Relaxed structures: PbSn2Se2Te

In PbSn2Se2Te, one Sn atom in 8 (next to 3 Se and 3 Te) was replaced by Ga or Sb. All runs used one cell of 24 atoms, in which the atoms and the lattice relaxed.

PbSn2Se2Te (P3m1), relaxed in r2SCAN (our DFT code):
{"group": "P3m1", "cell": {"a": 4.362, "c": 10.922}, "sites": [["Pb", "1b", "1/3", "2/3", 0.9981], ["Se", "1b", "1/3", "2/3", 0.4946], ["Se", "1c", "2/3", "1/3", 0.8081], ["Sn", "1a", 0, 0, 0.6729], ["Sn", "1c", "2/3", "1/3", 0.3598], ["Te", "1a", 0, 0, 0.1665]]}

PbSn2Se2Te (P3m1), relaxed in PBEsol (our DFT code):
{"group": "P3m1", "cell": {"a": 4.312, "c": 10.592}, "sites": [["Pb", "1c", "2/3", "1/3", 0.9879], ["Se", "1b", "1/3", "2/3", 0.8158], ["Se", "1c", "2/3", "1/3", 0.5043], ["Sn", "1a", 0, 0, 0.6653], ["Sn", "1b", "1/3", "2/3", 0.3538], ["Te", "1a", 0, 0, 0.1729]]}

PbSn2Se2Te (P3m1), relaxed in BEEF-vdW (VASP):
{"group": "P3m1", "cell": {"a": 4.438, "c": 11.18}, "sites": [["Pb", "1b", "1/3", "2/3", 0.9994], ["Se", "1b", "1/3", "2/3", 0.4928], ["Se", "1c", "2/3", "1/3", 0.8082], ["Sn", "1a", 0, 0, 0.6752], ["Sn", "1c", "2/3", "1/3", 0.3604], ["Te", "1a", 0, 0, 0.1639]]}

PbSn2Se2Te (P3m1), relaxed in AM05 (VASP):
{"group": "P3m1", "cell": {"a": 4.318, "c": 10.621}, "sites": [["Pb", "1b", "1/3", "2/3", 0.9892], ["Se", "1b", "1/3", "2/3", 0.5029], ["Se", "1c", "2/3", "1/3", 0.8145], ["Sn", "1a", 0, 0, 0.6664], ["Sn", "1c", "2/3", "1/3", 0.3549], ["Te", "1a", 0, 0, 0.1721]]}

PbSn2Se2Te (P3m1), relaxed in r2SCAN+rVV10 (our DFT code):
{"group": "P3m1", "cell": {"a": 4.34, "c": 10.748}, "sites": [["Pb", "1b", "1/3", "2/3", 0.0061], ["Se", "1b", "1/3", "2/3", 0.5015], ["Se", "1c", "2/3", "1/3", 0.1889], ["Sn", "1a", 0, 0, 0.3301], ["Sn", "1c", "2/3", "1/3", 0.6426], ["Te", "1a", 0, 0, 0.8309]]}

Ga substituting for Sn (next to 3 Se and 3 Te) in PbSn2Se2Te (P3m1), 1 in 8, relaxed in r2SCAN (our DFT code) (doubtful):
{"group": "P3m1", "cell": {"a": 8.648, "c": 10.852}, "sites": [["Ga", "1a", 0, 0, 0.6541], ["Pb", "1b", "1/3", "2/3", 0.0092], ["Pb", "3d", 0.3343, 0.1672, 0.0232], ["Se", "1a", 0, 0, 0.1747], ["Se", "1b", "1/3", "2/3", 0.487], ["Se", "3d", 0.0011, 0.5005, 0.1727], ["Se", "3d", 0.3315, 0.1657, 0.4865], ["Sn", "1c", "2/3", "1/3", 0.3447], ["Sn", "3d", 0.002, 0.501, 0.6585], ["Sn", "3d", 0.1658, 0.3317, 0.3449], ["Te", "1c", "2/3", "1/3", 0.8205], ["Te", "3d", 0.1634, 0.3268, 0.8175]]}

Ga substituting for Sn (next to 3 Se and 3 Te) in PbSn2Se2Te (P3m1), 1 in 8, relaxed in PBEsol (our DFT code):
{"group": "P3m1", "cell": {"a": 8.537, "c": 10.641}, "sites": [["Ga", "1a", 0, 0, 0.6454], ["Pb", "1b", "1/3", "2/3", 0.0024], ["Pb", "3d", 0.3336, 0.1668, 0.0163], ["Se", "1a", 0, 0, 0.1812], ["Se", "1b", "1/3", "2/3", 0.4929], ["Se", "3d", 0.0015, 0.5008, 0.1807], ["Se", "3d", 0.3295, 0.1648, 0.4948], ["Sn", "1c", "2/3", "1/3", 0.341], ["Sn", "3d", 0.0004, 0.5002, 0.6512], ["Sn", "3d", 0.1664, 0.3328, 0.3391], ["Te", "1c", "2/3", "1/3", 0.8254], ["Te", "3d", 0.1624, 0.3247, 0.8219]]}

Ga substituting for Sn (next to 3 Se and 3 Te) in PbSn2Se2Te (P3m1), 1 in 8, relaxed in BEEF-vdW (VASP) (doubtful: the cells may differ in a second way, such as a distortion that only some of them made, so their differences needn't come from the stated change):
{"group": "P3m1", "cell": {"a": 8.798, "c": 11.166}, "sites": [["Ga", "1a", 0, 0, 0.655], ["Pb", "1b", "1/3", "2/3", 0.0106], ["Pb", "3d", 0.3346, 0.1673, 0.026], ["Se", "1a", 0, 0, 0.1706], ["Se", "1b", "1/3", "2/3", 0.4844], ["Se", "3d", 0.0006, 0.5003, 0.1682], ["Se", "3d", 0.3327, 0.1664, 0.4823], ["Sn", "1c", "2/3", "1/3", 0.3449], ["Sn", "3d", 0.0032, 0.5016, 0.6637], ["Sn", "3d", 0.1658, 0.3317, 0.3473], ["Te", "1c", "2/3", "1/3", 0.819], ["Te", "3d", 0.1644, 0.3288, 0.8176]]}

Ga substituting for Sn (next to 3 Se and 3 Te) in PbSn2Se2Te (P3m1), 1 in 8, relaxed in AM05 (VASP):
{"group": "P3m1", "cell": {"a": 8.555, "c": 10.658}, "sites": [["Ga", "1a", 0, 0, 0.6463], ["Pb", "1b", "1/3", "2/3", 0.0032], ["Pb", "3d", 0.3338, 0.1669, 0.0172], ["Se", "1a", 0, 0, 0.1806], ["Se", "1b", "1/3", "2/3", 0.4923], ["Se", "3d", 0.0016, 0.5008, 0.1799], ["Se", "3d", 0.3304, 0.1652, 0.4937], ["Sn", "1c", "2/3", "1/3", 0.3412], ["Sn", "3d", 0.0006, 0.5003, 0.6518], ["Sn", "3d", 0.1664, 0.3327, 0.3397], ["Te", "1c", "2/3", "1/3", 0.8248], ["Te", "3d", 0.1626, 0.3251, 0.8215]]}

Ga substituting for Sn (next to 3 Se and 3 Te) in PbSn2Se2Te (P3m1), 1 in 8, relaxed in r2SCAN+rVV10 (our DFT code) (doubtful: the cells may differ in a second way, such as a distortion that only some of them made, so their differences needn't come from the stated change):
{"group": "P3m1", "cell": {"a": 8.595, "c": 10.723}, "sites": [["Ga", "1a", 0, 0, 0.6498], ["Pb", "1b", "1/3", "2/3", 0.006], ["Pb", "3d", 0.3342, 0.1671, 0.0201], ["Se", "1a", 0, 0, 0.1776], ["Se", "1b", "1/3", "2/3", 0.4896], ["Se", "3d", 0.0008, 0.5004, 0.1765], ["Se", "3d", 0.3298, 0.1649, 0.4903], ["Sn", "1c", "2/3", "1/3", 0.3427], ["Sn", "3d", 0.0014, 0.5007, 0.655], ["Sn", "3d", 0.1659, 0.3319, 0.3423], ["Te", "1c", "2/3", "1/3", 0.8227], ["Te", "3d", 0.1631, 0.3261, 0.8196]]}

Ga substituting for Sn (next to 3 Se and 3 Te) in PbSn2Se2Te (P3m1), 1 in 8, relaxed in HSE06 (our DFT code) (doubtful: the cells may differ in a second way, such as a distortion that only some of them made, so their differences needn't come from the stated change):
{"group": "P3m1", "cell": {"a": 8.64, "c": 10.807}, "sites": [["Ga", "1a", 0, 0, 0.6491], ["Pb", "1b", "1/3", "2/3", 0.0074], ["Pb", "3d", 0.3344, 0.1672, 0.0228], ["Se", "1a", 0, 0, 0.1745], ["Se", "1b", "1/3", "2/3", 0.4882], ["Se", "3d", 0.3306, 0.1653, 0.4873], ["Se", "3d", 0.5001, 0.0002, 0.173], ["Sn", "1c", "2/3", "1/3", 0.3455], ["Sn", "3d", 0.0025, 0.5012, 0.6589], ["Sn", "3d", 0.166, 0.332, 0.3443], ["Te", "1c", "2/3", "1/3", 0.8212], ["Te", "3d", 0.1635, 0.327, 0.8186]]}

Sb substituting for Sn (next to 3 Se and 3 Te) in PbSn2Se2Te (P3m1), 1 in 8, relaxed in r2SCAN (our DFT code) (doubtful: the cells may differ in a second way, such as a distortion that only some of them made, so their differences needn't come from the stated change):
{"group": "P3m1", "cell": {"a": 8.777, "c": 10.789}, "sites": [["Pb", "1b", "1/3", "2/3", 0.0306], ["Pb", "3d", 0.333, 0.1665, 0.0251], ["Sb", "1a", 0, 0, 0.6666], ["Se", "1a", 0, 0, 0.1716], ["Se", "1b", "1/3", "2/3", 0.4823], ["Se", "3d", 0.0035, 0.5018, 0.1725], ["Se", "3d", 0.336, 0.168, 0.4864], ["Sn", "1c", "2/3", "1/3", 0.3455], ["Sn", "3d", 0.1672, 0.3345, 0.345], ["Sn", "3d", 0.5027, 0.0055, 0.6512], ["Te", "1c", "2/3", "1/3", 0.8176], ["Te", "3d", 0.1642, 0.3285, 0.815]]}

Sb substituting for Sn (next to 3 Se and 3 Te) in PbSn2Se2Te (P3m1), 1 in 8, relaxed in PBEsol (our DFT code):
{"group": "P3m1", "cell": {"a": 8.683, "c": 10.493}, "sites": [["Pb", "1b", "1/3", "2/3", 0.0223], ["Pb", "3d", 0.3337, 0.1669, 0.016], ["Sb", "1a", 0, 0, 0.6505], ["Se", "1a", 0, 0, 0.1804], ["Se", "1b", "1/3", "2/3", 0.4908], ["Se", "3d", 0.3275, 0.1637, 0.4951], ["Se", "3d", 0.501, 0.002, 0.1808], ["Sn", "1c", "2/3", "1/3", 0.3369], ["Sn", "3d", 0.1662, 0.3325, 0.3378], ["Sn", "3d", 0.5002, 0.0004, 0.647], ["Te", "1c", "2/3", "1/3", 0.8241], ["Te", "3d", 0.1653, 0.3306, 0.8217]]}

Sb substituting for Sn (next to 3 Se and 3 Te) in PbSn2Se2Te (P3m1), 1 in 8, relaxed in BEEF-vdW (VASP) (doubtful: the cells may differ in a second way, such as a distortion that only some of them made, so their differences needn't come from the stated change):
{"group": "P3m1", "cell": {"a": 8.874, "c": 11.235}, "sites": [["Pb", "1b", "1/3", "2/3", 0.0347], ["Pb", "3d", 0.3331, 0.1665, 0.027], ["Sb", "1a", 0, 0, 0.6743], ["Se", "1a", 0, 0, 0.1664], ["Se", "1b", "1/3", "2/3", 0.4789], ["Se", "3d", 0.3326, 0.1663, 0.4834], ["Se", "3d", 0.5001, 0.0001, 0.1679], ["Sn", "1c", "2/3", "1/3", 0.3499], ["Sn", "3d", 0.1667, 0.3334, 0.3482], ["Sn", "3d", 0.5029, 0.0058, 0.6547], ["Te", "1c", "2/3", "1/3", 0.8146], ["Te", "3d", 0.1654, 0.3307, 0.8125]]}

Sb substituting for Sn (next to 3 Se and 3 Te) in PbSn2Se2Te (P3m1), 1 in 8, relaxed in AM05 (VASP):
{"group": "P3m1", "cell": {"a": 8.694, "c": 10.52}, "sites": [["Pb", "1b", "1/3", "2/3", 0.0228], ["Pb", "3d", 0.3333, 0.1667, 0.0165], ["Sb", "1a", 0, 0, 0.6509], ["Se", "1a", 0, 0, 0.18], ["Se", "1b", "1/3", "2/3", 0.4904], ["Se", "3d", 0.3276, 0.1638, 0.4949], ["Se", "3d", 0.5009, 0.0018, 0.1805], ["Sn", "1c", "2/3", "1/3", 0.337], ["Sn", "3d", 0.1664, 0.3328, 0.3383], ["Sn", "3d", 0.5005, 0.001, 0.6472], ["Te", "1c", "2/3", "1/3", 0.8237], ["Te", "3d", 0.1652, 0.3303, 0.8211]]}

Sb substituting for Sn (next to 3 Se and 3 Te) in PbSn2Se2Te (P3m1), 1 in 8, relaxed in r2SCAN+rVV10 (our DFT code) (doubtful: the cells may differ in a second way, such as a distortion that only some of them made, so their differences needn't come from the stated change):
{"group": "P3m1", "cell": {"a": 8.739, "c": 10.597}, "sites": [["Pb", "1b", "1/3", "2/3", 0.0263], ["Pb", "3d", 0.3335, 0.1668, 0.0201], ["Sb", "1a", 0, 0, 0.6575], ["Se", "1a", 0, 0, 0.1768], ["Se", "1b", "1/3", "2/3", 0.4874], ["Se", "3d", 0.001, 0.5005, 0.1768], ["Se", "3d", 0.332, 0.166, 0.4908], ["Sn", "1c", "2/3", "1/3", 0.3406], ["Sn", "3d", 0.1665, 0.3331, 0.3411], ["Sn", "3d", 0.5013, 0.0025, 0.649], ["Te", "1c", "2/3", "1/3", 0.8218], ["Te", "3d", 0.1646, 0.3292, 0.8187]]}

Sb substituting for Sn (next to 3 Se and 3 Te) in PbSn2Se2Te (P3m1), 1 in 8, relaxed in HSE06 (our DFT code) (doubtful: the cells may differ in a second way, such as a distortion that only some of them made, so their differences needn't come from the stated change):
{"group": "P3m1", "cell": {"a": 8.748, "c": 10.759}, "sites": [["Pb", "1b", "1/3", "2/3", 0.0298], ["Pb", "3d", 0.3328, 0.1664, 0.0228], ["Sb", "1a", 0, 0, 0.6674], ["Se", "1a", 0, 0, 0.1718], ["Se", "1b", "1/3", "2/3", 0.4836], ["Se", "3d", 0.0026, 0.5013, 0.1734], ["Se", "3d", 0.3343, 0.1671, 0.4888], ["Sn", "1c", "2/3", "1/3", 0.3455], ["Sn", "3d", 0.1674, 0.3347, 0.3433], ["Sn", "3d", 0.5028, 0.0057, 0.65], ["Te", "1c", "2/3", "1/3", 0.8185], ["Te", "3d", 0.1637, 0.3275, 0.8162]]}
